Relaxed structures: MnP2O6

In MnP2O6, a fraction x of the P atoms was replaced by As. Every composition used one cell of 9 atoms with 2 of these sites, and the atoms and the lattice relaxed.

MnAs2O6 (P-31m), spin-polarized, relaxed in PBEsol (Quantum ESPRESSO):
{"group": "P-31m", "cell": {"a": 4.857, "c": 4.653}, "sites": [["As", "2d", "1/3", "2/3", 0.5], ["Mn", "1a", 0, 0, 0], ["O", "6k", 0, 0.3651, 0.7228]]}
